Relaxed structures: CoAl2Si2

In CoAl2Si2, every Al atom was replaced by In or Sn. Each began in the structure of CoAl2Si2, and the atoms and the lattice relaxed within its symmetry.

CoAl2Si2 (C2/m), relaxed in PBEsol (GPAW):
{"group": "C2/m", "cell": {"a": 8.467, "b": 3.668, "c": 9.086, "beta": 96.22}, "sites": [["Al", "4i", 0.0872, 0.5, 0.1564], ["Al", "4i", 0.0956, 0, 0.6916], ["Co", "4i", 0.1924, 0, 0.315], ["Si", "4i", 0.1376, 0.5, 0.464], ["Si", "4i", 0.2062, 0.5, 0.9077]]}

CoIn2Si2 (C2/m), unstable to distortion according to a learned potential, relaxed in PBEsol (GPAW):
{"group": "C2/m", "cell": {"a": 9.886, "b": 3.665, "c": 9.709, "beta": 105.12}, "sites": [["Co", "4i", 0.2152, 0, 0.309], ["In", "4i", 0.0626, 0.5, 0.1476], ["In", "4i", 0.0728, 0, 0.6624], ["Si", "4i", 0.1666, 0.5, 0.4483], ["Si", "4i", 0.226, 0.5, 0.9129]]}

CoSn2Si2 (C2/m), relaxed in PBEsol (GPAW):
{"group": "C2/m", "cell": {"a": 11.063, "b": 3.566, "c": 9.814, "beta": 112.5}, "sites": [["Co", "4i", 0.2199, 0, 0.3027], ["Si", "4i", 0.1701, 0.5, 0.4446], ["Si", "4i", 0.2284, 0.5, 0.9088], ["Sn", "4i", 0.0446, 0.5, 0.1544], ["Sn", "4i", 0.0916, 0, 0.6586]]}

CoIn2Si2 (C2/m), held on the lattice of CoAl2Si2, relaxed in r2SCAN (VASP):
{"group": "C2/m", "cell": {"a": 8.417, "b": 3.67, "c": 9.061, "beta": 96.21}, "sites": [["Co", "4i", 0.1901, 0, 0.3202], ["In", "4i", 0.0637, 0.5, 0.152], ["In", "4i", 0.1016, 0, 0.6832], ["Si", "4i", 0.1381, 0.5, 0.467], ["Si", "4i", 0.2315, 0.5, 0.9154]]}

CoIn2Si2 (C2/m), held on the lattice of CoAl2Si2, relaxed in PBEsol (GPAW):
{"group": "C2/m", "cell": {"a": 8.468, "b": 3.667, "c": 9.086, "beta": 96.22}, "sites": [["Co", "4i", 0.1892, 0, 0.3199], ["In", "4i", 0.0619, 0.5, 0.1514], ["In", "4i", 0.1025, 0, 0.6847], ["Si", "4i", 0.1372, 0.5, 0.4672], ["Si", "4i", 0.2329, 0.5, 0.9153]]}
